Relaxed structures: LiZnCl3

In LiZnCl3, one Zn atom in 6 was replaced by Al, Cu or Ga. All runs used one cell of 30 atoms, in which the atoms and the lattice relaxed.

LiZnCl3 (Cmc21), relaxed in r2SCAN+D3(BJ):
{"group": "Cmc2_1", "cell": {"a": 3.665, "b": 19.128, "c": 6.089}, "sites": [["Cl", "4a", 0, 0.0567, 0.3231], ["Cl", "4a", 0, 0.283, 0.7887], ["Cl", "4a", 0, 0.3854, 0.3309], ["Li", "4a", 0, 0.1776, 0.0163], ["Zn", "4a", 0, 0.3881, 0.9677]]}

Cu substituting for Zn in LiZnCl3 (Cmc21), 1 in 6, spin-polarized, relaxed in r2SCAN+D3(BJ):
30
Lattice="-3.7038 -0.0411 6.0811 -7.4093 0.0385 -6.082 -5.5589 -9.3866 0.0622" pbc="T T T"
Cl -11.102 -5.218 -4.737
Li -9.277 -6.088 -3.109
Cu -5.556 -2.36 -2.925
Zn -9.286 -2.131 -2.831
Cl -11.107 -7.292 -1.972
Cl -7.418 -7.26 -1.963
Cl -7.371 -1.22 -2.005
Cl -3.748 -1.232 -2.008
Cl -9.293 -4.105 -1.673
Cl -5.565 -4.13 -1.611
Li -11.121 -3.247 -0.09
Li -7.42 -3.167 -0.093
Li -3.689 -3.243 -0.107
Zn -14.811 -7.254 0.241
Zn -11.112 -7.235 0.235
Zn -7.417 -7.208 0.246
Cl -5.53 -2.08 1.043
Cl -1.866 -2.095 1.04
Cl -9.272 -1.938 1.036
Cl -12.954 -8.276 1.13
Cl -9.258 -8.265 1.134
Cl -5.571 -8.244 1.144
Cl -11.102 -5.243 1.361
Cl -7.435 -5.216 1.361
Li -9.261 -6.168 2.958
Li -5.542 -6.153 2.956
Zn -5.539 -2.189 3.247
Cl -7.407 -7.32 4.112
Cl -3.712 -1.12 4.147
Cl -5.523 -4.176 4.373

Cu substituting for Zn in LiZnCl3 (Cmc21), 1 in 6, spin-polarized, relaxed in rVV10:
30
Lattice="-3.741 -0.0381 6.133 -7.4847 0.0366 -6.1346 -5.6143 -9.3868 0.0583" pbc="T T T"
Cl -13.11 -8.252 -4.974
Cl -11.212 -5.217 -4.771
Li -9.372 -6.077 -3.121
Cu -5.61 -2.338 -2.961
Zn -9.377 -2.097 -2.863
Cl -11.218 -7.313 -2.018
Cl -7.493 -7.276 -2.009
Cl -7.445 -1.17 -2.006
Cl -3.785 -1.179 -2.013
Cl -9.388 -4.105 -1.675
Cl -5.619 -4.129 -1.619
Li -11.239 -3.265 -0.077
Li -7.491 -3.169 -0.08
Li -3.725 -3.249 -0.093
Zn -14.96 -7.278 0.229
Zn -11.226 -7.269 0.221
Zn -7.491 -7.234 0.232
Cl -5.584 -2.062 1.029
Cl -1.881 -2.081 1.028
Cl -9.369 -1.935 1.02
Cl -13.088 -8.331 1.138
Cl -9.35 -8.315 1.144
Cl -11.219 -5.247 1.378
Cl -7.508 -5.213 1.374
Li -9.354 -6.151 2.988
Li -5.596 -6.146 2.991
Zn -5.597 -2.154 3.266
Cl -7.482 -7.33 4.12
Cl -3.749 -1.066 4.189
Cl -5.579 -4.175 4.417

Ga substituting for Zn in LiZnCl3 (Cmc21), 1 in 6, spin-polarized, relaxed in r2SCAN+D3(BJ):
30
Lattice="-3.6439 -0.066 6.1474 -7.3466 0.056 -6.1827 -5.5043 -9.5252 0.0788" pbc="T T T"
Cl -9.191 -2.115 -5.132
Cl -10.991 -5.321 -4.77
Li -9.179 -6.164 -3.158
Ga -5.409 -2.446 -3.102
Zn -9.16 -2.148 -2.915
Cl -7.204 -1.188 -2.153
Cl -7.376 -7.367 -1.963
Cl -11.008 -7.315 -1.967
Cl -3.743 -1.107 -2.014
Cl -9.175 -4.138 -1.792
Cl -5.524 -4.353 -1.448
Li -7.346 -3.361 -0.092
Li -10.99 -3.349 -0.144
Li -3.7 -3.399 -0.01
Zn -14.654 -7.36 0.223
Zn -10.982 -7.325 0.245
Zn -7.354 -7.302 0.252
Cl -9.169 -1.912 0.757
Cl -12.811 -8.386 1.141
Cl -9.168 -8.404 1.139
Cl -5.524 -2.153 1.091
Cl -5.523 -8.356 1.153
Cl -10.965 -5.327 1.361
Cl -7.398 -5.338 1.427
Li -5.492 -6.206 3.032
Li -9.151 -6.268 3.113
Zn -5.487 -2.174 3.303
Cl -3.64 -1.105 4.122
Cl -7.284 -7.459 4.193
Cl -5.497 -4.174 4.413

Ga substituting for Zn in LiZnCl3 (Cmc21), 1 in 6, spin-polarized, relaxed in rVV10:
30
Lattice="-3.6854 -0.0292 6.194 -7.4342 0.022 -6.2319 -5.5661 -9.5671 0.0224" pbc="T T T"
Cl -9.287 -2.166 -5.207
Cl -11.132 -5.395 -4.855
Li -9.287 -6.183 -3.208
Ga -5.489 -2.277 -3.063
Zn -9.268 -2.12 -2.958
Cl -11.137 -7.372 -2.052
Cl -7.386 -1.043 -2.105
Cl -7.452 -7.396 -2.042
Cl -3.681 -0.998 -1.951
Cl -9.276 -4.167 -1.849
Cl -5.579 -4.331 -1.563
Li -11.135 -3.435 -0.154
Li -7.434 -3.432 -0.108
Li -3.727 -3.414 -0.019
Zn -14.829 -7.44 0.17
Zn -11.117 -7.423 0.192
Zn -7.435 -7.396 0.206
Cl -9.29 -2.035 0.728
Cl -12.972 -8.5 1.104
Cl -9.275 -8.505 1.115
Cl -5.583 -8.48 1.109
Cl -5.595 -2.174 1.055
Cl -11.103 -5.389 1.331
Cl -7.468 -5.385 1.389
Li -5.548 -6.174 3.044
Li -9.257 -6.255 3.088
Zn -5.533 -2.106 3.302
Cl -3.674 -1.016 4.138
Cl -7.37 -7.443 4.156
Cl -5.552 -4.155 4.425
